Relaxed structures: WTiO4

In WTiO4, every Ti atom was replaced by V, Mo or Hf. Each began in the structure of WTiO4, and the atoms and the lattice relaxed within its symmetry.

WTiO4 (Imm2), relaxed in r2SCAN:
{"group": "Imm2", "cell": {"a": 4.016, "b": 6.613, "c": 7.256}, "sites": [["O", "2a", 0, 0, 0.1327], ["O", "2b", 0, 0.5, 0.3683], ["O", "4d", 0, 0.2544, 0.7498], ["Ti", "2a", 0, 0, 0.8655], ["W", "2b", 0, 0.5, 0.634]]}

WTiO4 (Imm2), relaxed in HSE12:
{"group": "Imm2", "cell": {"a": 3.99, "b": 6.649, "c": 7.033}, "sites": [["O", "2a", 0, 0, 0.1378], ["O", "2b", 0, 0.5, 0.3619], ["O", "4d", 0, 0.2549, 0.7502], ["Ti", "2a", 0, 0, 0.8646], ["W", "2b", 0, 0.5, 0.6354]]}

WTiO4 (Imm2), relaxed in HSE06:
{"group": "Imm2", "cell": {"a": 4.0, "b": 6.648, "c": 7.081}, "sites": [["O", "2a", 0, 0, 0.137], ["O", "2b", 0, 0.5, 0.3632], ["O", "4d", 0, 0.2548, 0.7498], ["Ti", "2a", 0, 0, 0.8651], ["W", "2b", 0, 0.5, 0.6351]]}

WVO4 (Imm2), spin-polarized, relaxed in r2SCAN (doubtful):
{"group": "Imm2", "cell": {"a": 3.888, "b": 5.787, "c": 9.513}, "sites": [["O", "2a", 0, 0, 0.9075], ["O", "2b", 0, 0.5, 0.5702], ["O", "4d", 0, 0.2457, 0.2636], ["V", "2a", 0, 0, 0.1267], ["W", "2b", 0, 0.5, 0.3684]]}

WVO4 (Imm2), spin-polarized, relaxed in HSE06 (doubtful):
{"group": "Imm2", "cell": {"a": 3.896, "b": 5.8, "c": 9.611}, "sites": [["O", "2a", 0, 0, 0.905], ["O", "2b", 0, 0.5, 0.5659], ["O", "4d", 0, 0.2494, 0.2673], ["V", "2a", 0, 0, 0.1252], ["W", "2b", 0, 0.5, 0.3694]]}

WHfO4 (Imm2), relaxed in r2SCAN:
{"group": "Imm2", "cell": {"a": 3.97, "b": 6.467, "c": 9.219}, "sites": [["Hf", "2b", 0, 0.5, 0.8603], ["O", "2a", 0, 0, 0.4248], ["O", "2b", 0, 0.5, 0.0845], ["O", "4d", 0, 0.2477, 0.7448], ["W", "2a", 0, 0, 0.6408]]}

WHfO4 (Imm2), relaxed in HSE06:
{"group": "Imm2", "cell": {"a": 3.983, "b": 6.532, "c": 9.043}, "sites": [["Hf", "2b", 0, 0.5, 0.8601], ["O", "2a", 0, 0, 0.4234], ["O", "2b", 0, 0.5, 0.0877], ["O", "4d", 0, 0.2495, 0.7426], ["W", "2a", 0, 0, 0.6434]]}

WHfO4 (Imm2), held on the lattice of WTiO4, relaxed in PBEsol:
{"group": "Imm2", "cell": {"a": 3.997, "b": 6.545, "c": 7.355}, "sites": [["Hf", "2a", 0, 0, 0.8728], ["O", "2a", 0, 0, 0.1502], ["O", "2b", 0, 0.5, 0.3666], ["O", "4d", 0, 0.2513, 0.7386], ["W", "2b", 0, 0.5, 0.6332]]}

WHfO4 (Imm2), held on the lattice of WTiO4, relaxed in r2SCAN:
{"group": "Imm2", "cell": {"a": 4.016, "b": 6.613, "c": 7.256}, "sites": [["Hf", "2a", 0, 0, 0.8727], ["O", "2a", 0, 0, 0.1546], ["O", "2b", 0, 0.5, 0.3661], ["O", "4d", 0, 0.2487, 0.7345], ["W", "2b", 0, 0.5, 0.6376]]}

WHfO4 (Imm2), held on the lattice of WTiO4, relaxed in HSE06:
{"group": "Imm2", "cell": {"a": 4.0, "b": 6.643, "c": 7.092}, "sites": [["Hf", "2a", 0, 0, 0.8705], ["O", "2a", 0, 0, 0.1575], ["O", "2b", 0, 0.5, 0.3629], ["O", "4d", 0, 0.2502, 0.7351], ["W", "2b", 0, 0.5, 0.6389]]}
